Sr8SiGe3O16 (P1)

Sr8SiGe3O16 was modelled from Sr2SiO4 (P21/c) by replacing 75% of the Si by Ge in an ordered pattern.

Structure relaxed by HSE06 in the program VASP. Relaxed separately: r2SCAN (VASP).

Computing times, on virtual CPUs of a shared Intel Xeon server
Method | k-points | One run
HSE06 (VASP) | 2×2×1 | 6.2 min on 16 CPUs
r2SCAN (VASP) | 4×3×2 | 4 min on 8 CPUs
MS0 (VASP) | 4×3×2 | 11 min on 4 CPUs
sX-LDA (VASP) | 2×2×1 | 8.7 min on 12 CPUs
One run is the wall time to compute the 28-atom cell from scratch, at fixed geometry with those k-points, plus any analysis of its bands, orbitals and charges, which differs between methods. Semilocal runs correct the energies, forces and stresses of HSE06 (VASP) for a coarse k-mesh, and a single run's time leaves them out.

The HSE06 k-mesh is coarse, which can put its gap about 0.1 eV off.

The crystal is triclinic (P1). Its primitive cell in POSCAR format:
Sr8SiGe3O16
1.0
5.8235 -0.0033 0.0638
-0.0041 7.1999 0.0016
-5.167 0.0051 9.82
O Ge Si Sr
16 3 1 8
Direct
0.1643 0.1788 0.1396
0.8604 0.8356 0.8646
0.8528 0.6681 0.3613
0.138 0.3274 0.6369
0.2679 0.1807 0.9337
0.7357 0.8307 0.0746
0.73 0.671 0.5736
0.2628 0.3282 0.4261
0.2888 0.502 0.0645
0.7325 0.4874 0.939
0.7237 0.017 0.4386
0.2731 0.9811 0.5582
0.3248 0.7484 0.3051
0.6692 0.2507 0.6954
0.6554 0.2438 0.1809
0.3277 0.7533 0.8083
0.3441 0.2154 0.5827
0.6514 0.7826 0.4176
0.6552 0.7206 0.9177
0.3476 0.281 0.0814
0.0223 0.4937 0.8025
0.9799 0.5014 0.1989
0.9781 0.9988 0.701
0.0201 0.0051 0.2981
0.2951 0.6527 0.5706
0.6909 0.3441 0.4221
0.704 0.1589 0.9347
0.304 0.8414 0.0725

Method | Band gap (eV) | Formation energy (eV/atom) | Volume per atom (Å³)
HSE06 | 5.62 | −2.756 | 14.79
r2SCAN | 4.56 | −2.913 | 14.75

In HSE06 the gap is direct; the valence edge is mainly O p; the conduction edge is mainly O s and Sr s.

At 0 K, the machine-learned potential SevenNet-0+D3(BJ) finds no imaginary vibration in a supercell of 56 atoms.